Relaxed structures: In4PAs2Sb

In In4PAs2Sb, every In atom was replaced by Al or Ga. Each began in the structure of In4PAs2Sb, and the atoms and the lattice relaxed within its symmetry.

In4PAs2Sb (I-42m), relaxed in PBE (GPAW):
{"group": "I-42m", "cell": {"a": 6.238, "c": 12.411}, "sites": [["As", "4d", 0, 0.5, 0.25], ["In", "8i", 0.2336, 0.2336, 0.3732], ["P", "2b", 0, 0, 0.5], ["Sb", "2a", 0, 0, 0]]}

Al4PAs2Sb (I-42m), relaxed in PBE (CP2K):
{"group": "I-42m", "cell": {"a": 5.809, "c": 11.568}, "sites": [["Al", "8i", 0.2313, 0.2313, 0.3728], ["As", "4d", 0, 0.5, 0.25], ["P", "2b", 0, 0, 0.5], ["Sb", "2a", 0, 0, 0]]}

Ga4PAs2Sb (I-42m), relaxed in PBE (GPAW):
{"group": "I-42m", "cell": {"a": 5.826, "c": 11.603}, "sites": [["As", "4d", 0, 0.5, 0.25], ["Ga", "8i", 0.2328, 0.2328, 0.3733], ["P", "2b", 0, 0, 0.5], ["Sb", "2a", 0, 0, 0]]}

Ga4PAs2Sb (I-42m), held on the lattice of In4PAs2Sb, relaxed in PBEsol (VASP):
{"group": "I-42m", "cell": {"a": 6.152, "c": 12.24}, "sites": [["As", "4d", 0, 0.5, 0.25], ["Ga", "8i", 0.2327, 0.2327, 0.3738], ["P", "2b", 0, 0, 0.5], ["Sb", "2a", 0, 0, 0]]}

Ga4PAs2Sb (I-42m), held on the lattice of In4PAs2Sb, relaxed in PBE (CP2K):
{"group": "I-42m", "cell": {"a": 6.268, "c": 12.474}, "sites": [["As", "4d", 0, 0.5, 0.25], ["Ga", "8i", 0.2318, 0.2318, 0.3743], ["P", "2b", 0, 0, 0.5], ["Sb", "2a", 0, 0, 0]]}
